Relaxed structures: W4Se5Te3

In W4Se5Te3, every W atom was replaced by Mo or Sn. Each began in the structure of W4Se5Te3, and the atoms and the lattice relaxed within its symmetry.

W4Se5Te3 (Cm), relaxed in optB88-vdW (CP2K):
{"group": "Cm", "cell": {"a": 28.311, "b": 3.446, "c": 5.937, "beta": 100.42}, "sites": [["Se", "2a", 0.068, 0.5, 0.2563], ["Se", "2a", 0.1847, 0, 0.8572], ["Se", "2a", 0.3123, 0, 0.6395], ["Se", "2a", 0.3139, 0.5, 0.1411], ["Se", "2a", 0.4315, 0, 0.7423], ["Te", "2a", 0.0574, 0, 0.7493], ["Te", "2a", 0.1947, 0.5, 0.3669], ["Te", "2a", 0.4405, 0.5, 0.25], ["W", "2a", 0.1262, 0, 0.4744], ["W", "2a", 0.1263, 0.5, 0.9731], ["W", "2a", 0.3722, 0.5, 0.5293], ["W", "2a", 0.3723, 0, 0.0206]]}

Mo4Se5Te3 (Cm), relaxed in optB88-vdW (CP2K):
{"group": "Cm", "cell": {"a": 28.23, "b": 3.461, "c": 5.964, "beta": 100.42}, "sites": [["Mo", "2a", 0.1278, 0.5, 0.9813], ["Mo", "2a", 0.1279, 0, 0.4736], ["Mo", "2a", 0.3736, 0, 0.0245], ["Mo", "2a", 0.3737, 0.5, 0.5233], ["Se", "2a", 0.0685, 0.5, 0.2602], ["Se", "2a", 0.1865, 0, 0.8613], ["Se", "2a", 0.188, 0.5, 0.3625], ["Se", "2a", 0.3149, 0.5, 0.1407], ["Se", "2a", 0.432, 0, 0.7413], ["Te", "2a", 0.0595, 0, 0.7525], ["Te", "2a", 0.305, 0, 0.6309], ["Te", "2a", 0.4426, 0.5, 0.248]]}

Sn4Se5Te3 (Cm), unstable to distortion according to a learned potential, relaxed in optB88-vdW (CP2K):
{"group": "Cm", "cell": {"a": 24.869, "b": 4.514, "c": 7.073, "beta": 104.05}, "sites": [["Se", "2a", 0.0557, 0.5, 0.9483], ["Se", "2a", 0.2016, 0, 0.6151], ["Se", "2a", 0.2113, 0.5, 0.1193], ["Se", "2a", 0.2958, 0.5, 0.3782], ["Se", "2a", 0.4453, 0, 0.0481], ["Sn", "2a", 0.1197, 0, 0.8476], ["Sn", "2a", 0.129, 0.5, 0.3395], ["Sn", "2a", 0.3713, 0, 0.6529], ["Sn", "2a", 0.3803, 0.5, 0.15], ["Te", "2a", 0.0534, 0, 0.4308], ["Te", "2a", 0.2901, 0, 0.9019], ["Te", "2a", 0.4464, 0.5, 0.5682]]}

Sn4Se5Te3 (Cm), held on the lattice of W4Se5Te3, relaxed in PBE+D3(BJ) (VASP):
{"group": "Cm", "cell": {"a": 27.105, "b": 3.362, "c": 5.801, "beta": 101.31}, "sites": [["Se", "2a", 0.0572, 0.5, 0.1837], ["Se", "2a", 0.1965, 0.5, 0.3694], ["Se", "2a", 0.2122, 0, 0.8631], ["Se", "2a", 0.2853, 0.5, 0.1333], ["Se", "2a", 0.4446, 0, 0.8337], ["Sn", "2a", 0.1241, 0, 0.4768], ["Sn", "2a", 0.1387, 0.5, 0.9483], ["Sn", "2a", 0.36, 0, 0.053], ["Sn", "2a", 0.3842, 0.5, 0.5261], ["Te", "2a", 0.0326, 0, 0.7305], ["Te", "2a", 0.293, 0, 0.5952], ["Te", "2a", 0.4716, 0.5, 0.287]]}

Sn4Se5Te3 (Cm), held on the lattice of W4Se5Te3, relaxed in optB88-vdW (CP2K):
{"group": "Cm", "cell": {"a": 28.312, "b": 3.446, "c": 5.937, "beta": 100.42}, "sites": [["Se", "2a", 0.0613, 0.5, 0.162], ["Se", "2a", 0.2181, 0, 0.8699], ["Se", "2a", 0.2858, 0.5, 0.1359], ["Se", "2a", 0.3079, 0, 0.612], ["Se", "2a", 0.438, 0, 0.8314], ["Sn", "2a", 0.1111, 0, 0.4812], ["Sn", "2a", 0.1457, 0.5, 0.9485], ["Sn", "2a", 0.3547, 0, 0.0406], ["Sn", "2a", 0.3805, 0.5, 0.5184], ["Te", "2a", 0.0246, 0, 0.7133], ["Te", "2a", 0.202, 0.5, 0.4103], ["Te", "2a", 0.4704, 0.5, 0.2765]]}
